Crystal record: Pd3Ag2Sn (Cmmm)

The starting structure is a calculated one from the Alexandria database (agm005712430).

Method
We optimised the atoms and lattice with plane-wave r2SCAN in our DFT code, keeping the symmetry. For comparison we relaxed it with PBEsol (our DFT code), the machine-learned potential PET-OMat-S and OFR2 (VASP).

Computing times, on virtual CPUs of a shared AMD EPYC server
Method | k-points | One run
r2SCAN (our DFT code) | 9×9×9 | 85 s on 1 CPU
r2SCAN (VASP) | 9×9×9 | not given
PBEsol (our DFT code) | 9×9×9 | 51 s on 1 CPU
revTPSS (VASP) | 9×9×9 | not given
OFR2 (VASP) | 9×9×9 | not given
HSE06 (our DFT code) | 7×7×7 | 84 s on 6 CPUs
PET-OMat-S | n/a | under 1 s on 1 CPU
One run is the wall time to compute the 6-atom cell from scratch, at fixed geometry with those k-points, plus any analysis of its bands, orbitals and charges, which differs between methods.

OFR2 is an orbital-free form of r2SCAN, made for metals, which takes the density's Laplacian in place of the kinetic energy density. The density of states is a broadened average over interpolated bands, and can be 20% or more from the value at the Fermi level itself.

Structure
data_Pd3Ag2Sn
_symmetry_space_group_name_H-M 'Cmmm'
_symmetry_Int_Tables_number 65
_cell_length_a 4.273
_cell_length_b 12.428
_cell_length_c 3.732
_cell_angle_alpha 90
_cell_angle_beta 90
_cell_angle_gamma 90
loop_
_atom_site_label
_atom_site_fract_x
_atom_site_fract_y
_atom_site_fract_z
Pd1 0 0 0
Pd2 0 0.341 0
Ag1 0 0.1735 0.5
Sn1 0 0.5 0.5

Stability
At 0 K, PBEsol finds no imaginary vibration at the zone centre.

Properties
Property | r2SCAN | PBEsol | PET-OMat-S | OFR2
Formation energy (eV/atom) | −0.295 | −0.311 | −0.304 | −0.282
Volume per atom (Å³) | 16.52 | 16.06 | 16.96 | 16.16
Bulk modulus (GPa) | n/a | 152 | 121 | n/a
Density of states at E_F (states/eV per atom) | 0.27 | 0.28 | n/a | 0.28
Shear modulus (GPa) | n/a | 51 | 41 | n/a
Debye temperature from elasticity (K) | n/a | 282 | 255 | n/a
Highest phonon at Γ (cm⁻¹) | n/a | 196 | 178 | n/a

It has no band gap in r2SCAN. It has none in HSE06 either.